Relaxed structures: Ag2Cu3Al5

Films of Ag2Cu3Al5 with (010) faces were cut to different thicknesses. Each has the bulk's composition, and bare surfaces. Indices refer to the conventional cell of the ordered crystal (C2/m). The in-plane lattice was held at the bulk's, and all atoms relaxed.

Ag2Cu3Al5 (C2/m), relaxed in PBEsol (GPAW):
{"group": "C2/m", "cell": {"a": 12.146, "b": 4.134, "c": 7.242, "beta": 124.26}, "sites": [["Ag", "4i", 0.1224, 0, 0.449], ["Al", "2d", 0, 0.5, 0.5], ["Al", "4i", 0.1178, 0.5, 0.2076], ["Al", "4i", 0.1537, 0, 0.8502], ["Cu", "2a", 0, 0, 0], ["Cu", "4i", 0.2425, 0.5, 0.7504]]}

The (010) surface of Ag2Cu3Al5 (C2/m), 4.1 Å film, relaxed in PBEsol (GPAW):
20
Lattice="10.0458 0.0034 0 -0.2944 7.2357 0 0 0 15.0641" pbc="T T F"
Ag 6.078 1.094 6.171
Ag 3.674 6.145 6.171
Al -0.147 3.618 6.342
Al 8.73 1.161 6.523
Al 1.021 6.078 6.523
Cu 7.411 3.492 6.592
Cu 2.34 3.747 6.592
Cu 4.876 3.62 6.731
Al 3.533 1.514 6.799
Al 6.219 5.725 6.799
Cu 0 0 8.333
Al 1.343 2.106 8.265
Al 8.408 5.133 8.265
Cu 7.511 0.131 8.472
Al 6.191 2.462 8.541
Al 3.56 4.777 8.541
Cu 2.241 7.108 8.472
Al 5.023 0.002 8.722
Ag 8.844 2.529 8.893
Ag 0.908 4.71 8.893

The (010) surface of Ag2Cu3Al5 (C2/m), 6.2 Å film, relaxed in PBEsol (GPAW):
30
Lattice="10.0458 0.0034 0 -0.2944 7.2357 0 0 0 17.1281" pbc="T T F"
Al 8.829 0.707 6.409
Ag 6.161 1.089 6.4
Al -0.147 3.618 6.431
Ag 3.591 6.15 6.4
Al 0.923 6.532 6.409
Cu 4.876 3.62 6.521
Cu 7.43 3.477 6.613
Cu 2.322 3.762 6.613
Al 3.464 1.574 6.748
Al 6.288 5.665 6.748
Cu 0 0 8.564
Al 5.023 0.002 8.564
Cu 2.536 0.07 8.564
Al 1.399 2.248 8.564
Ag 8.768 2.289 8.564
Al 6.008 2.705 8.564
Al 3.744 4.534 8.564
Ag 0.983 4.95 8.564
Al 8.353 4.991 8.564
Cu 7.216 7.169 8.564
Al 3.464 1.574 10.38
Al 6.288 5.665 10.38
Cu 7.43 3.477 10.515
Cu 2.322 3.762 10.515
Cu 4.876 3.62 10.607
Al 8.829 0.707 10.719
Ag 6.161 1.089 10.729
Al -0.147 3.618 10.697
Ag 3.591 6.15 10.729
Al 0.923 6.532 10.719

The (010) surface of Ag2Cu3Al5 (C2/m), 8.3 Å film, relaxed in PBEsol (GPAW):
40
Lattice="10.0458 0.0034 0 -0.2944 7.2357 0 0 0 19.1922" pbc="T T F"
Al 8.826 0.782 6.436
Ag 6.138 1.124 6.403
Al -0.147 3.618 6.365
Cu 4.876 3.62 6.447
Ag 3.614 6.115 6.403
Al 0.925 6.457 6.436
Cu 7.467 3.482 6.546
Cu 2.284 3.757 6.546
Al 3.418 1.542 6.639
Al 6.334 5.697 6.639
Al 5.023 0.002 8.537
Al 1.427 2.215 8.507
Al 6.055 2.91 8.503
Al 3.697 4.329 8.503
Al 8.324 5.024 8.507
Cu 0 0 8.557
Cu 2.553 0.061 8.592
Ag 8.749 2.353 8.639
Ag 1.002 4.886 8.639
Cu 7.198 7.178 8.592
Ag 6.172 1.27 10.554
Cu 2.323 3.558 10.6
Cu 4.876 3.62 10.635
Cu 7.429 3.681 10.6
Ag 3.579 5.969 10.554
Al 8.867 0.713 10.689
Al 3.449 1.404 10.685
Al -0.147 3.618 10.655
Al 6.303 5.835 10.685
Al 0.884 6.526 10.689
Cu 7.454 0.14 12.646
Al 1.458 2.077 12.554
Al 8.293 5.162 12.554
Cu 2.297 7.099 12.646
Cu 0 0 12.745
Al 5.023 0.002 12.827
Ag 8.784 2.499 12.789
Al 6.095 2.841 12.756
Al 3.656 4.398 12.756
Ag 0.968 4.74 12.789
